Relaxed structures from a DFT study of interstitial B in Si3N4 (P31c)

They can include metastable forms and reference structures, such as a clean host or a free molecule. Learned potentials proposed many of the starting structures, and made any amorphous part.

A periodic cell (BN48Si36, charge +3), relaxed in r2SCAN:
85
Lattice="3.8763 -6.7139 5.6197 -7.7525 0 5.6197 -3.8763 -6.7139 -5.6197" pbc="T T T"
N -3.88 -6.697 -3.996
N -2.668 -8.834 -2.618
N -6.321 -6.644 -2.628
N -2.642 -4.58 -2.576
N -1.415 -11.018 -1.392
N -5.037 -9.318 -1.29
N -8.769 -6.394 -1.316
N -1.043 -6.433 -1.333
N -5.584 -4.379 -1.276
N -1.166 -2.591 -1.281
Si -3.588 -8.387 -1.208
N -3.88 -6.697 -1.181
Si -5.507 -6.109 -1.183
Si -2.566 -5.582 -1.163
Si -0.218 -7.245 -0.09
Si -6.172 -9.578 -0.009
Si -7.954 -7.261 -0.022
Si -5.223 -3.252 -0.005
Si -2.306 -2.885 -0.006
Si -1.465 -9.988 0.107
N -2.663 -8.824 0.198
N -6.327 -6.718 0.19
N -2.643 -4.574 0.223
N -5.57 -8.99 1.525
N -0.976 -7.124 1.475
N -8.787 -6.998 1.489
N -5.037 -4.078 1.518
N -1.694 -2.286 1.516
N -1.181 -10.796 1.557
Si -10.312 -7.812 1.611
Si -2.579 -7.822 1.635
Si -5.502 -7.251 1.613
N -3.866 -6.689 1.633
Si -3.567 -4.986 1.637
Si -1.632 -0.557 1.616
Si 0.308 -11.727 1.684
N -3.949 -11.177 2.502
N -7.767 -4.453 2.479
N -0.034 -4.481 2.504
Si 1.494 -3.782 2.674
Si -4.083 -12.88 2.775
Si -2.354 -10.533 2.846
Si -5.202 -10.051 2.812
Si -0.23 -6.188 2.778
Si -7.974 -6.141 2.758
Si -6.185 -3.812 2.782
Si -9.11 -3.434 2.837
Si -1.392 -3.41 2.802
N -2.703 -8.842 3.007
N -6.339 -6.681 2.997
N 1.439 -6.643 2.988
N -2.649 -4.574 3.033
N -6.541 -2.122 3.011
N -6.753 -11.054 3.189
B -7.817 -10.336 4.02
N -1.041 -6.415 4.3
N -5.583 -4.395 4.322
N -5.009 -9.302 4.361
Si 2.285 -6.199 4.407
Si -5.505 -6.123 4.407
Si -2.554 -5.571 4.444
Si -7.431 -1.721 4.434
Si -6.39 -12.367 4.542
Si -3.533 -8.368 4.454
N -3.875 -6.683 4.456
N -7.726 -9.168 5.029
N 0.008 -8.933 5.296
N -3.869 -2.231 5.28
Si -0.226 -7.249 5.586
Si -5.232 -3.245 5.556
Si -6.048 -9.639 5.666
N -2.625 -8.803 5.83
N -6.329 -6.808 5.775
N 1.421 -6.661 5.798
N -6.509 -2.105 5.822
N -6.521 -11.305 5.87
N -2.624 -4.565 5.868
N -1.027 -6.985 7.124
N -5.06 -4.076 7.104
N -5.607 -9.012 7.178
Si -5.504 -7.278 7.235
Si -3.611 -4.998 7.195
Si -2.541 -7.824 7.253
N -3.868 -6.687 7.274
N -3.844 -6.715 10.059

A periodic cell (BN48Si36, charge +1), relaxed in r2SCAN:
85
Lattice="3.8763 -6.7139 5.6197 -7.7525 0 5.6197 -3.8763 -6.7139 -5.6197" pbc="T T T"
N -3.891 -6.703 -3.983
N -2.656 -8.826 -2.6
N -6.319 -6.687 -2.593
N -2.68 -4.58 -2.613
N -5.036 -9.305 -1.284
N -8.763 -6.397 -1.268
N -1.033 -6.414 -1.289
N -5.518 -4.406 -1.271
N -1.164 -2.615 -1.285
Si -3.536 -8.408 -1.187
N -3.858 -6.723 -1.152
Si -5.491 -6.148 -1.161
Si -2.559 -5.583 -1.187
N -1.709 -11.027 -1.146
B -1.251 -9.869 0.005
Si -6.19 -9.603 -0.006
Si -7.966 -7.264 0.008
Si -0.23 -7.288 -0.013
Si -5.212 -3.277 0.023
Si -2.294 -2.904 -0.005
N -2.602 -8.982 0.22
N -6.318 -6.744 0.217
N -2.661 -4.585 0.211
Si -3.26 -11.006 0.29
N -1.264 -10.784 1.406
N -5.535 -9.043 1.523
N -8.78 -7.011 1.526
N -1.028 -7.03 1.521
N -5.03 -4.111 1.544
N -1.687 -2.313 1.525
Si 0.273 -11.713 1.598
Si -2.539 -7.87 1.648
Si -10.312 -7.818 1.631
Si -5.493 -7.298 1.641
N -3.854 -6.744 1.631
Si -3.551 -5.03 1.636
Si -1.628 -0.588 1.646
N -3.844 -11.171 2.528
N -7.763 -4.473 2.505
N 0.015 -4.465 2.542
Si -4.09 -12.898 2.831
Si -5.245 -10.137 2.836
Si -7.971 -6.163 2.803
Si -0.223 -6.162 2.802
Si -6.184 -3.828 2.82
Si 1.591 -3.795 2.844
Si -9.122 -3.44 2.8
Si -1.351 -3.436 2.808
Si -2.247 -10.502 2.856
N -6.494 -11.32 3.026
N -6.326 -6.694 3.017
N 1.445 -6.646 3.028
N -2.622 -4.604 3.021
N -6.532 -2.134 3.03
N -2.656 -8.844 3.054
N -1.045 -6.445 4.321
N -5.055 -9.325 4.355
Si 2.29 -6.114 4.445
Si -2.567 -5.601 4.442
N -5.577 -4.404 4.36
Si -7.436 -1.708 4.447
Si -6.418 -12.299 4.461
Si -3.572 -8.411 4.473
N -3.885 -6.715 4.455
Si -5.515 -6.138 4.451
N -7.828 -8.996 5.349
N 0.012 -8.956 5.317
N -3.882 -2.238 5.317
Si -6.224 -9.6 5.629
Si -0.237 -7.28 5.608
Si -5.235 -3.276 5.637
N -6.533 -11.293 5.839
N -2.621 -8.831 5.843
N -6.339 -6.768 5.823
N 1.412 -6.693 5.838
N -2.673 -4.58 5.826
N -6.511 -2.11 5.839
N -5.587 -9.021 7.157
N -1.02 -7.003 7.151
N -5.023 -4.087 7.187
Si -2.556 -7.836 7.267
Si -5.506 -7.292 7.258
N -3.873 -6.716 7.262
Si -3.555 -5.017 7.258
N -3.858 -6.707 10.073

A periodic cell (BN48Si36, charge -1), relaxed in r2SCAN:
85
Lattice="3.8763 -6.7139 5.6197 -7.7525 0 5.6197 -3.8763 -6.7139 -5.6197" pbc="T T T"
N -3.891 -6.685 -4.003
N -2.602 -8.756 -2.646
N -6.312 -6.673 -2.625
N -2.616 -4.638 -2.594
N -5.303 -9.115 -1.393
N -8.768 -6.423 -1.29
N -0.997 -6.422 -1.274
N -5.505 -4.441 -1.281
N -1.158 -2.628 -1.291
Si -3.532 -8.609 -1.191
Si -5.456 -6.199 -1.183
Si -2.559 -5.656 -1.175
N -1.64 -11.064 -1.118
N -3.839 -6.809 -1.142
Si -3.366 -10.692 -0.308
Si -6.244 -9.581 -0.027
Si -7.97 -7.25 0.003
Si -0.227 -7.308 0.009
Si -5.222 -3.303 0
Si -2.308 -2.914 -0.024
B -1.216 -9.857 0.189
N -6.319 -6.747 0.209
N -2.67 -4.606 0.199
N -2.477 -8.9 0.301
N -1.101 -10.7 1.513
N -5.55 -9.05 1.51
N -8.783 -6.96 1.506
N -1.008 -6.997 1.545
N -5.028 -4.116 1.543
N -1.699 -2.329 1.495
Si 0.308 -11.697 1.621
Si -10.309 -7.782 1.604
Si -5.489 -7.312 1.628
N -3.853 -6.754 1.649
Si -3.557 -5.048 1.625
Si -1.623 -0.597 1.627
Si -2.509 -7.862 1.688
N -7.737 -4.477 2.507
N -3.856 -11.175 2.607
N -0.027 -4.437 2.578
Si -4.077 -12.87 2.813
Si -2.251 -10.535 2.815
Si -5.225 -10.151 2.823
Si -7.966 -6.164 2.807
Si -0.215 -6.137 2.819
Si -6.167 -3.83 2.828
Si -9.103 -3.464 2.81
Si -1.427 -3.407 2.816
N -6.502 -11.316 3.023
N -6.318 -6.701 3.013
N 1.445 -6.644 3.04
N -2.653 -4.625 3.018
Si 1.547 -3.733 2.955
N -6.523 -2.138 3.029
N -2.649 -8.856 3.077
N -5.067 -9.309 4.349
N -1.059 -6.457 4.325
N -5.589 -4.411 4.38
Si -7.438 -1.708 4.44
Si -6.409 -12.302 4.453
Si -3.571 -8.428 4.474
N -3.887 -6.729 4.466
Si -5.517 -6.152 4.458
Si 2.297 -6.117 4.478
Si -2.579 -5.606 4.451
N -0.006 -8.969 5.303
N -7.794 -9.006 5.391
N -3.95 -2.235 5.381
Si -6.202 -9.612 5.637
Si -0.215 -7.275 5.608
Si -5.279 -3.288 5.689
N -6.486 -11.309 5.845
N -6.33 -6.779 5.836
N 1.444 -6.784 5.81
N -2.731 -4.57 5.818
N -6.546 -2.109 5.84
N -2.632 -8.853 5.853
N -1.014 -7.011 7.145
N -5.564 -9.034 7.171
N -5.076 -4.103 7.229
Si -2.547 -7.839 7.263
Si -5.504 -7.297 7.277
N -3.87 -6.721 7.265
Si -3.591 -5.005 7.272
N -3.845 -6.715 10.058

A periodic cell (BN48Si36, charge -3), relaxed in r2SCAN:
85
Lattice="3.8763 -6.7139 5.6197 -7.7525 0 5.6197 -3.8763 -6.7139 -5.6197" pbc="T T T"
N -3.891 -6.73 -3.987
N -2.677 -8.866 -2.612
N -6.341 -6.731 -2.634
N -2.633 -4.626 -2.604
N -1.715 -11.129 -1.294
N -5.033 -9.356 -1.294
N -8.828 -6.341 -1.32
N -5.615 -4.483 -1.322
Si -3.561 -8.457 -1.178
N -3.846 -6.748 -1.205
N -1.006 -6.364 -1.215
Si -5.48 -6.212 -1.236
Si -2.56 -5.6 -1.153
N -1.135 -2.679 -1.214
Si -1.289 -9.961 -0.042
Si -6.254 -9.57 -0.041
Si -0.191 -7.363 -0.005
Si -2.407 -2.891 -0.003
N -2.67 -8.868 0.217
N -6.243 -6.815 0.16
Si -7.958 -6.365 0.199
N -2.676 -4.603 0.224
Si -6.027 -3.72 0.199
B -7.752 -4.489 0.806
N -1.166 -10.807 1.521
N -5.577 -9.043 1.521
N -1.025 -7.038 1.522
N -1.705 -2.33 1.521
Si 0.284 -11.734 1.617
Si -2.551 -7.85 1.602
Si -10.307 -7.843 1.627
Si -5.5 -7.325 1.618
N -8.793 -7.016 1.615
N -3.871 -6.728 1.634
Si -3.576 -5.014 1.628
N -5.048 -4.115 1.616
Si -1.647 -0.603 1.602
N -3.882 -11.199 2.453
N -7.758 -4.486 2.481
N -0.006 -4.487 2.476
Si -4.101 -12.89 2.786
Si -2.308 -10.542 2.785
Si -5.239 -10.166 2.785
Si -0.234 -6.177 2.791
Si 1.571 -3.837 2.792
Si -1.356 -3.444 2.791
Si -7.984 -6.218 2.897
Si -6.145 -3.815 2.897
Si -9.146 -3.424 2.898
N -6.538 -11.305 2.986
N -2.644 -8.847 2.988
N -6.323 -6.69 3.015
N 1.41 -6.7 3.007
N -2.629 -4.608 3.007
N -6.567 -2.14 3.016
N -4.955 -9.348 4.299
N -1.028 -6.401 4.326
Si -6.517 -12.309 4.385
Si -3.526 -8.363 4.385
N -3.881 -6.68 4.415
Si 2.206 -6.138 4.441
Si -2.543 -5.578 4.441
N -5.63 -4.412 4.406
Si -5.518 -6.14 4.467
Si -7.447 -1.716 4.467
N -7.796 -8.948 5.201
N 0.014 -8.947 5.212
N -3.879 -2.276 5.21
Si -0.233 -7.355 5.579
Si -5.176 -3.205 5.617
N -6.65 -11.346 5.781
Si -5.395 -10.094 5.819
N -2.624 -8.725 5.781
N -6.324 -6.743 5.843
N 1.407 -6.71 5.835
N -2.638 -4.599 5.834
N -6.524 -2.114 5.843
N -1.026 -7.031 7.14
N -5.041 -4.09 7.143
N -5.553 -9.042 7.232
Si -2.553 -7.824 7.238
Si -5.517 -7.316 7.246
Si -3.576 -5.007 7.221
N -3.886 -6.713 7.253
N -3.923 -6.743 10.036

A periodic cell (BN48Si36, charge -2, atomic moments summing to 0.5 μB), relaxed in r2SCAN:
85
Lattice="3.8763 -6.7139 5.6197 -7.7525 0 5.6197 -3.8763 -6.7139 -5.6197" pbc="T T T"
N -3.895 -6.709 -4.007
N -2.749 -8.846 -2.644
N -6.334 -6.75 -2.6
N -2.668 -4.596 -2.588
N -1.691 -11.119 -1.281
N -5.031 -9.344 -1.28
N -8.769 -6.402 -1.305
N -5.56 -4.392 -1.318
N -1.162 -2.631 -1.286
Si -3.576 -8.401 -1.188
N -3.888 -6.706 -1.188
N -1.057 -6.355 -1.168
Si -5.521 -6.118 -1.22
Si -2.575 -5.571 -1.176
Si -1.38 -10.008 0.002
Si -6.177 -9.599 -0.001
Si -7.968 -7.24 -0.025
Si -0.216 -7.212 0.045
Si -5.223 -3.289 -0.029
Si -2.304 -2.882 -0.022
N -2.613 -8.808 0.186
N -6.329 -6.693 0.171
N -2.677 -4.556 0.206
N -1.132 -10.766 1.523
N -5.58 -8.944 1.486
N -8.827 -7.046 1.473
N -5.026 -4.09 1.515
N -1.684 -2.324 1.517
Si 0.31 -11.723 1.639
Si -10.346 -7.844 1.582
Si -2.543 -7.845 1.641
Si -5.454 -7.216 1.562
N -0.987 -7.051 1.58
N -3.816 -6.691 1.589
Si -3.553 -4.987 1.627
Si -1.64 -0.589 1.636
N -3.838 -11.226 2.36
N -7.771 -4.56 2.495
N 0.026 -4.478 2.492
Si -4.091 -12.804 2.76
Si -2.39 -10.556 2.763
Si -0.192 -6.157 2.828
Si -6.245 -3.92 2.778
Si 1.61 -3.801 2.794
Si -9.054 -3.537 2.821
Si -1.325 -3.439 2.798
N -6.176 -6.559 2.945
N -6.528 -11.378 2.983
Si -6.055 -9.672 3.002
N -2.649 -8.841 3.017
Si -7.943 -6.832 2.985
N 1.447 -6.691 3.02
N -2.602 -4.606 3.009
N -6.544 -2.175 3.005
B -7.64 -8.724 3.639
N -0.999 -6.387 4.349
N -5.532 -4.396 4.33
Si -6.413 -12.315 4.416
N -5.029 -9.34 4.414
Si -3.558 -8.444 4.422
N -3.836 -6.723 4.445
Si -5.456 -6.117 4.429
Si 2.268 -6.148 4.444
Si -2.539 -5.591 4.44
Si -7.439 -1.732 4.413
N -7.744 -8.939 5.254
N 0.001 -8.948 5.287
N -3.871 -2.227 5.29
Si -0.22 -7.268 5.623
Si -5.215 -3.272 5.59
Si -6.125 -9.631 5.697
N -6.559 -11.298 5.816
N -2.623 -8.845 5.811
N 1.433 -6.756 5.816
N -6.303 -6.749 5.818
N -2.682 -4.575 5.811
N -6.528 -2.15 5.806
N -1.025 -7.05 7.143
N -5.038 -4.126 7.113
N -5.596 -9.048 7.211
Si -2.541 -7.878 7.249
N -3.869 -6.758 7.238
Si -3.561 -5.06 7.227
Si -5.495 -7.319 7.26
N -3.86 -6.733 10.061

A periodic cell (BN48Si36, atomic moments summing to 0.5 μB), relaxed in r2SCAN:
85
Lattice="3.8763 -6.7139 5.6197 -7.7525 0 5.6197 -3.8763 -6.7139 -5.6197" pbc="T T T"
N -3.883 -6.693 -3.981
N -2.655 -8.821 -2.604
N -6.315 -6.678 -2.608
N -2.628 -4.611 -2.595
N -5.173 -9.171 -1.346
N -8.773 -6.426 -1.278
N -1.015 -6.425 -1.277
N -5.509 -4.418 -1.283
N -1.155 -2.619 -1.285
Si -3.552 -8.457 -1.182
Si -5.48 -6.159 -1.173
Si -2.548 -5.606 -1.174
N -1.702 -11.048 -1.121
N -3.848 -6.742 -1.146
Si -3.384 -10.812 -0.108
Si -6.218 -9.584 -0.014
Si -7.974 -7.26 0.009
Si -0.225 -7.31 -0.006
Si -5.218 -3.291 0.004
Si -2.298 -2.901 -0.012
B -1.233 -9.9 0.111
N -2.577 -8.958 0.237
N -6.323 -6.745 0.213
N -2.655 -4.59 0.213
N -1.124 -10.708 1.482
N -5.541 -9.044 1.516
N -8.781 -7.005 1.531
N -1.024 -7.03 1.527
N -5.028 -4.112 1.541
N -1.687 -2.317 1.512
Si 0.305 -11.695 1.622
Si -10.316 -7.812 1.633
Si -5.494 -7.302 1.635
N -3.855 -6.745 1.636
Si -3.551 -5.034 1.632
Si -1.622 -0.587 1.638
Si -2.538 -7.875 1.662
N -7.745 -4.477 2.507
N -0.005 -4.455 2.547
N -3.862 -11.176 2.614
Si -4.084 -12.878 2.825
Si -2.253 -10.531 2.813
Si -5.231 -10.145 2.837
Si -7.969 -6.165 2.809
Si -0.223 -6.158 2.804
Si -6.172 -3.83 2.823
Si -9.104 -3.45 2.808
Si -1.382 -3.417 2.808
Si 1.577 -3.79 2.876
N -6.503 -11.315 3.032
N -6.322 -6.697 3.017
N 1.446 -6.638 3.029
N -2.633 -4.609 3.023
N -6.527 -2.137 3.031
N -2.664 -8.857 3.054
N -1.043 -6.446 4.327
N -5.072 -9.3 4.353
Si -2.569 -5.602 4.446
N -5.58 -4.409 4.37
Si -7.433 -1.706 4.448
Si -6.41 -12.302 4.462
Si -3.573 -8.422 4.468
N -3.881 -6.721 4.459
Si -5.513 -6.147 4.454
Si 2.29 -6.129 4.469
N 0.003 -8.964 5.31
N -3.915 -2.238 5.344
N -7.82 -9.011 5.361
Si -6.217 -9.606 5.634
Si -0.219 -7.281 5.614
Si -5.255 -3.282 5.658
N -6.495 -11.303 5.847
N -2.626 -8.842 5.844
N -6.334 -6.778 5.829
N 1.439 -6.767 5.818
N -2.696 -4.571 5.82
N -6.53 -2.114 5.848
N -1.015 -7.008 7.149
N -5.576 -9.028 7.166
N -5.04 -4.098 7.202
Si -2.547 -7.84 7.264
Si -5.501 -7.297 7.267
N -3.868 -6.719 7.262
Si -3.56 -5.014 7.265
N -3.851 -6.709 10.069

A periodic cell (BN48Si36, charge +2, atomic moments summing to 0.5 μB), relaxed in r2SCAN:
85
Lattice="3.8763 -6.7139 5.6197 -7.7525 0 5.6197 -3.8763 -6.7139 -5.6197" pbc="T T T"
N -3.883 -6.697 -3.991
N -2.704 -8.831 -2.629
N -6.325 -6.65 -2.621
N -2.642 -4.581 -2.567
N -1.445 -11.017 -1.384
N -5.042 -9.317 -1.285
N -8.783 -6.391 -1.313
N -1.037 -6.44 -1.319
N -5.587 -4.383 -1.276
N -1.16 -2.597 -1.277
Si -3.584 -8.396 -1.2
N -3.881 -6.701 -1.171
Si -5.508 -6.114 -1.179
Si -2.559 -5.59 -1.16
Si -0.208 -7.29 -0.086
Si -6.177 -9.584 -0.007
Si -7.97 -7.261 -0.021
Si -5.221 -3.254 -0.008
Si -2.301 -2.886 -0.003
Si -1.426 -9.999 0.093
N -2.645 -8.832 0.197
N -6.334 -6.724 0.193
N -2.64 -4.576 0.223
N -5.563 -8.995 1.521
N -0.972 -7.115 1.483
N -8.788 -7.003 1.497
N -5.035 -4.082 1.515
N -1.696 -2.287 1.521
N -1.18 -10.806 1.56
Si -10.317 -7.813 1.612
Si -2.566 -7.828 1.633
Si -5.502 -7.26 1.616
N -3.863 -6.696 1.633
Si -3.562 -4.99 1.637
Si -1.634 -0.555 1.618
Si 0.317 -11.727 1.681
N -3.951 -11.178 2.504
N -7.767 -4.463 2.482
N -0.015 -4.472 2.51
Si 1.539 -3.777 2.708
Si -4.089 -12.88 2.783
Si -2.356 -10.537 2.839
Si -5.224 -10.065 2.817
Si -7.977 -6.153 2.77
Si -0.218 -6.175 2.778
Si -6.188 -3.816 2.779
Si -9.108 -3.436 2.835
Si -1.371 -3.415 2.803
N -2.7 -8.844 3.01
N -6.336 -6.685 3
N 1.444 -6.647 2.999
N -2.64 -4.578 3.029
N -6.542 -2.125 3.009
N -6.743 -11.059 3.184
B -7.898 -10.125 3.797
N -1.033 -6.415 4.304
N -5.578 -4.398 4.309
N -5.015 -9.308 4.365
Si 2.289 -6.157 4.413
Si -5.507 -6.127 4.416
Si -2.548 -5.574 4.443
Si -7.431 -1.707 4.433
Si -6.413 -12.322 4.522
Si -3.542 -8.376 4.454
N -3.872 -6.685 4.454
N -7.723 -9.13 5.094
N 0.011 -8.937 5.295
N -3.877 -2.236 5.29
Si -0.217 -7.25 5.588
Si -5.242 -3.258 5.558
Si -6.079 -9.645 5.67
N -2.622 -8.806 5.828
N -6.324 -6.803 5.784
N 1.425 -6.665 5.799
N -6.508 -2.103 5.818
N -6.494 -11.311 5.897
N -2.626 -4.57 5.864
N -1.023 -6.995 7.127
N -5.095 -4.139 7.063
N -5.593 -9.013 7.18
Si -5.499 -7.278 7.241
Si -3.61 -4.994 7.204
Si -2.542 -7.825 7.252
N -3.86 -6.689 7.274
N -3.848 -6.705 10.062

A periodic cell (BN48Si36, charge -5), relaxed in r2SCAN:
85
Lattice="3.8763 -6.7139 5.6197 -7.7525 0 5.6197 -3.8763 -6.7139 -5.6197" pbc="T T T"
N -3.939 -6.675 -4.011
N -2.769 -8.836 -2.55
N -6.394 -6.737 -2.614
N -2.6 -4.538 -2.625
N -3.758 -6.623 -1.352
N -8.947 -6.467 -1.352
N -5.45 -4.382 -1.417
N -1.739 -11.073 -1.284
N -0.97 -6.341 -1.256
N -1.156 -2.588 -1.252
Si -2.524 -5.538 -1.197
Si -5.5 -6.268 -1.114
Si -3.821 -8.379 -1.033
N -5.313 -7.845 -0.224
Si -1.406 -9.931 -0.011
Si -6.105 -9.406 -0.016
Si -0.214 -7.23 0
Si -8.034 -7.072 0.036
Si -2.414 -2.834 -0.029
N -2.664 -8.795 0.24
N -2.655 -4.546 0.207
Si -6.041 -4.021 0.18
B -6.622 -5.867 0.406
N -1.181 -10.761 1.504
Si -5.538 -7.219 1.468
N -1.021 -7.05 1.542
N -1.697 -2.304 1.518
N -8.892 -6.961 1.61
Si -3.596 -4.974 1.603
Si -1.684 -0.565 1.637
Si 0.283 -11.697 1.663
N -5.719 -9.038 1.702
Si -10.383 -7.805 1.724
Si -2.6 -7.803 1.653
N -3.857 -6.66 1.679
N -5.014 -3.987 1.659
N 0.028 -4.526 2.313
N -3.914 -11.179 2.547
N -7.713 -4.422 2.647
Si -1.333 -3.517 2.734
Si -4.137 -12.889 2.813
Si -2.304 -10.512 2.822
Si -7.894 -6.152 2.801
Si -0.226 -6.16 2.793
Si 1.514 -3.772 2.806
Si -5.281 -10.14 2.862
Si -6.132 -3.784 2.942
Si -9.078 -3.404 2.85
N -2.716 -8.825 3.032
N 1.419 -6.681 3.047
N -2.636 -4.625 2.972
N -6.564 -11.303 3.051
N -6.286 -6.702 3.12
N -6.549 -2.098 3.082
N -1.024 -6.334 4.332
N -1.022 -3.081 4.317
Si -6.507 -12.3 4.441
N -5.047 -9.345 4.401
Si -3.565 -8.419 4.483
N -3.842 -6.702 4.512
Si -5.48 -6.124 4.491
Si 2.196 -6.09 4.478
Si -2.553 -5.512 4.46
N -5.523 -4.363 4.453
Si -7.458 -1.67 4.499
N 0.051 -8.833 5.167
N -7.762 -8.929 5.311
N -3.891 -2.099 5.352
Si -6.197 -9.596 5.648
Si -0.221 -7.28 5.581
Si -5.183 -3.174 5.684
N -6.579 -11.28 5.837
N -2.741 -4.494 5.827
N -2.763 -8.976 5.898
N -6.316 -6.724 5.885
N 1.385 -6.612 5.875
N -6.535 -2.076 5.888
N -1.068 -7.012 7.114
N -5.58 -9.011 7.181
Si -2.56 -7.888 7.244
Si -3.568 -4.97 7.249
N -5.033 -4.031 7.2
Si -5.494 -7.277 7.295
N -3.868 -6.705 7.286
N -3.946 -6.691 10.094

A periodic cell (BN48Si36, charge -4, atomic moments summing to 0.6 μB), relaxed in r2SCAN:
85
Lattice="3.8763 -6.7139 5.6197 -7.7525 0 5.6197 -3.8763 -6.7139 -5.6197" pbc="T T T"
N -3.939 -6.672 -4.014
N -6.398 -6.726 -2.635
N -2.596 -4.541 -2.632
N -2.764 -8.825 -2.543
N -3.751 -6.609 -1.37
N -8.939 -6.458 -1.352
N -5.459 -4.403 -1.426
N -1.739 -11.07 -1.277
N -1.147 -2.613 -1.26
N -0.967 -6.334 -1.247
Si -5.477 -6.236 -1.204
Si -2.511 -5.526 -1.199
Si -3.804 -8.342 -1.041
N -5.381 -7.751 -0.226
Si -1.412 -9.922 -0.013
Si -6.135 -9.39 -0.01
Si -0.214 -7.227 0.014
Si -8.057 -7.101 0.029
Si -2.41 -2.842 -0.032
N -2.675 -8.778 0.241
N -2.654 -4.553 0.213
Si -5.96 -3.996 0.178
B -6.594 -5.93 0.428
N -1.183 -10.758 1.5
Si -5.533 -7.237 1.543
N -1.698 -2.305 1.516
N -8.886 -6.959 1.606
N -1.024 -7.037 1.551
Si -3.571 -4.979 1.623
Si -1.682 -0.568 1.618
Si 0.285 -11.693 1.652
N -5.688 -9.037 1.684
Si -10.384 -7.803 1.721
Si -2.592 -7.799 1.663
N -3.859 -6.661 1.695
N -4.994 -3.993 1.667
N 0.022 -4.509 2.352
N -3.914 -11.182 2.539
N -7.7 -4.445 2.581
Si -4.15 -12.891 2.796
Si -2.311 -10.511 2.802
Si -7.901 -6.168 2.819
Si -0.227 -6.152 2.805
Si 1.518 -3.766 2.816
Si -1.334 -3.494 2.75
Si -9.07 -3.412 2.831
Si -5.279 -10.147 2.858
Si -6.131 -3.79 2.939
N -6.564 -11.301 3.045
N -2.708 -8.83 3.037
N 1.417 -6.679 3.048
N -2.627 -4.614 2.994
N -6.293 -6.727 3.142
N -6.551 -2.11 3.083
N -1.027 -6.341 4.341
N -1.045 -2.992 4.331
Si -6.511 -12.299 4.436
N -5.05 -9.347 4.393
Si -3.567 -8.429 4.484
N -3.84 -6.709 4.521
Si -5.48 -6.132 4.507
Si 2.196 -6.089 4.477
Si -2.552 -5.517 4.472
N -5.538 -4.374 4.451
Si -7.462 -1.675 4.499
N 0.037 -8.861 5.173
N -7.769 -8.922 5.312
N -3.91 -2.112 5.351
Si -6.204 -9.592 5.643
Si -0.22 -7.297 5.576
Si -5.203 -3.188 5.687
N -6.577 -11.278 5.83
N -2.74 -4.485 5.829
N -2.762 -9.005 5.899
N -6.32 -6.721 5.896
N 1.382 -6.627 5.865
N -6.54 -2.078 5.89
N -1.072 -7.026 7.107
N -5.574 -9.013 7.172
Si -2.564 -7.898 7.247
Si -3.572 -4.975 7.248
N -5.041 -4.037 7.202
Si -5.497 -7.281 7.301
N -3.867 -6.713 7.283
N -3.946 -6.694 10.09

A periodic cell (BN48Si36, charge +3), relaxed in r2SCAN:
85
Lattice="3.8763 -6.7139 5.6197 -7.7525 0 5.6197 -3.8763 -6.7139 -5.6197" pbc="T T T"
N -3.835 -6.824 -3.988
N -6.332 -6.676 -2.62
N -2.77 -4.592 -2.627
N -2.613 -8.919 -2.539
N -5.264 -4.355 -1.509
N -5.062 -9.318 -1.281
N -8.816 -6.428 -1.343
N -1.038 -6.417 -1.271
N -1.174 -2.614 -1.272
N -1.65 -11.138 -1.208
N -3.864 -6.762 -1.167
Si -5.487 -6.199 -1.212
Si -3.553 -8.483 -1.136
Si -2.555 -5.654 -1.076
Si -8.017 -7.223 -0.06
Si -1.299 -9.992 0.044
Si -6.201 -9.595 -0.003
Si -0.216 -7.273 0.026
Si -5.178 -3.225 -0.016
Si -2.29 -2.875 0.019
N -6.379 -6.649 0.19
N -2.7 -4.561 0.202
N -2.626 -8.872 0.258
N -5.579 -8.995 1.508
N -1.044 -7.013 1.532
N -9.012 -6.799 1.504
Si -10.451 -5.588 1.474
N -5.076 -4.107 1.477
N -1.675 -2.313 1.538
Si -10.396 -8.052 1.65
Si -2.58 -7.81 1.639
Si -5.521 -7.268 1.609
N -3.9 -6.693 1.614
Si -3.586 -4.999 1.645
Si -1.629 -0.58 1.625
N -1.116 -10.654 1.729
N -3.964 -11.194 2.499
N -7.825 -4.481 2.499
N -0.005 -4.48 2.532
Si -4.114 -12.905 2.768
Si -2.501 -10.447 2.756
Si -5.309 -10.109 2.799
Si -0.232 -6.163 2.815
Si -6.206 -3.828 2.777
Si -9.085 -3.352 2.814
Si -1.359 -3.449 2.817
B -0.361 -10.903 2.9
Si -7.966 -6.153 2.858
Si 1.589 -3.902 2.855
N -6.568 -11.277 2.986
N -2.745 -8.8 3.032
N -6.364 -6.704 3.001
N 1.424 -6.677 3.029
N -2.653 -4.587 3.014
N -6.584 -2.155 2.994
Si -6.462 -12.31 4.332
N -5.071 -9.305 4.328
N -1.046 -6.408 4.337
N -5.572 -4.407 4.295
N -3.898 -6.694 4.448
Si -5.521 -6.135 4.44
Si -2.573 -5.583 4.436
Si -7.436 -1.712 4.433
Si -3.61 -8.383 4.456
Si 2.256 -6.152 4.461
N -7.741 -8.958 5.326
N 0.031 -8.928 5.272
N -3.915 -2.2 5.394
Si -6.174 -9.599 5.615
Si -0.219 -7.24 5.6
Si -5.236 -3.322 5.609
N -6.46 -11.319 5.76
N -2.644 -8.865 5.796
N -6.341 -6.726 5.827
N 1.427 -6.722 5.846
N -2.704 -4.559 5.809
N -6.531 -2.194 5.813
N -5.586 -9.016 7.149
N -1.036 -7.045 7.126
N -5.07 -4.14 7.143
Si -2.572 -7.856 7.229
N -3.875 -6.728 7.241
Si -3.587 -5.025 7.219
Si -5.514 -7.267 7.255
N -3.869 -6.731 10.066
